Cubic Cu2Mn2OF6 from first principles

The starting structure is that of Hg2Zn2OF6 (Fd-3m), with Zn replaced by Mn, and Hg replaced by Cu.

VASP relaxed the atoms and the lattice in PBE+U, with PBE PAW potentials (O, F, Mn_pv, Cu), a 520 eV cutoff, Gaussian smearing of 0.05 eV, U = 3.9 eV on Mn d and 4×4×4 k-points along the computed cell's own vectors. r2SCAN was run once at that geometry, with no U, from the same starting spins. The spins are collinear and spin–orbit coupling is left out, so no moment has an orbital part. An atom's moment is the part within a sphere round it, so the atoms' moments needn't add up to the cell's. In a test, such moments on V to Ni lay typically 0.2 to 0.4 μB from measured ordered moments. In a test, a search of spin orders like the one below ended with antiparallel spins for three in four known antiferromagnets, and with parallel ones for seven in eight ferromagnets.

Computing times, on virtual CPUs of a shared Intel Xeon server
Method | k-points | Work | Runs | Total CPU time
PBE+U (VASP) | 4×4×4 | 1 cell of 22 atoms, relaxed | 5 | 4.6 h
r2SCAN (VASP) | 4×4×4 | 1 cell of 22 atoms, fixed geometry | 1 | 57 min
A total includes any relaxation, mostly from another method's geometry, and further runs for band edges, spin states, other properties or references, whose cells and meshes can differ.

A machine-learned potential finds that the relaxed structure, once disturbed, distorts and gains about 110 meV per atom or more. In a metal, r2SCAN tends to overstate moments. The PBE+U formation energy is against the pure elements, each relaxed by the same method but with no U on Mn. It includes the fitted corrections of Wang et al. (2021) that the Materials Project uses: −0.687 eV for each O, −0.462 eV for each F and −1.668 eV for each Mn. In a test on known compounds, such values lay typically 0.05 eV per atom from measured enthalpies, and over 0.18 in one case of ten. It doesn't show whether the crystal is stable against other compounds.

The crystal is cubic, Fd-3m (No. 227, origin choice 1), with a = 10.333 Å. These and the sites are of the conventional cell, and the computed one has 22 atoms.

Element | Site | Position | Spin moment in PBE+U (μB) | Spin moment in r2SCAN (μB)
O | 8b | 0, 0, 1/2 | 0.37 | 0.33
F | 48f | 0, 0, 0.2135 | 0.04 | 0.06
Mn | 16c | 0.1250, 0.1250, 0.1250 | 4.52 | 4.40
Cu | 16d | 0.1250, 0.1250, 0.6250 | 0.50 | 0.52

Net spin moment of the 22-atom cell: PBE+U gives 22.22 μB, r2SCAN gives 21.91 μB
Formation energy: PBE+U gives −2.047 eV/atom
Volume: PBE+U gives 12.54 Å³ per atom

In PBE+U the state given has parallel spins, and no gap or one of under 0.1 eV. Its spins started with sizes of 5 μB on Mn and 1 μB on Cu. The crystal was first relaxed from a start with parallel spins, and two other patterns of signs were then tried at that geometry. The first state is the one given. The nearest other had antiparallel spins that don't cancel, with a net moment of 20.45 μB for this cell, and lay 9 meV per atom of Cu or Mn above it. So small a difference leaves the true order open. The relaxation kept the symmetry of the atoms and their starting spins. Any distortions of under 0.02 Å were then averaged out.